Monoclinic NaSc2AuO4 from first principles

NaSc2AuO4 was modelled from NaSc2CuO4 (C2/m; itself made from NaScO2 by substitution) by replacing Cu by Au.

The geometry is from PBE (VASP, 520 eV cutoff) under symmetry constraints. Values from the machine-learned potential SevenNet-0 follow a separate relaxation.

Computing times, on virtual CPUs of a shared server
Method | k-points | One run
PBE (VASP) | 8×8×5 | 5.8 min on 2 CPUs
SevenNet-0 | n/a | under 1 s on 1 CPU
One run is the wall time to compute the 8-atom cell from scratch, at fixed geometry with those k-points, plus any analysis of its bands, orbitals and charges, which differs between methods.

The cell's proportions changed by 33% as it relaxed. A machine-learned potential finds that this structure, once disturbed, distorts and gains at least 9 meV per atom.

Property | Method and value
Band gap (eV) | PBE gives 2.38
Formation energy (eV/atom) | PBE gives −2.501, SevenNet-0 gives −2.551
Volume per atom (Å³) | PBE gives 14.35, SevenNet-0 gives 14.35
Bulk modulus (GPa) | SevenNet-0 gives 116
Harmonic-mean electron mass (m_e) | PBE gives 0.709

In PBE the gap is indirect.

At 0 K, SevenNet-0 finds a vibration that is very soft or unstable.

data_NaSc2AuO4
_symmetry_space_group_name_H-M 'C2/m'
_symmetry_Int_Tables_number 12
_cell_length_a 12.712
_cell_length_b 3.261
_cell_length_c 5.608
_cell_angle_alpha 90
_cell_angle_beta 99.17
_cell_angle_gamma 90
loop_
_atom_site_label
_atom_site_fract_x
_atom_site_fract_y
_atom_site_fract_z
O1 0.162 0 0.5458
O2 0.6725 0 0.0626
Na1 0 0.5 0
Sc1 0.2521 0 0.242
Au1 0 0 0.5

Sc has 6 O at 2.09 to 2.20 Å.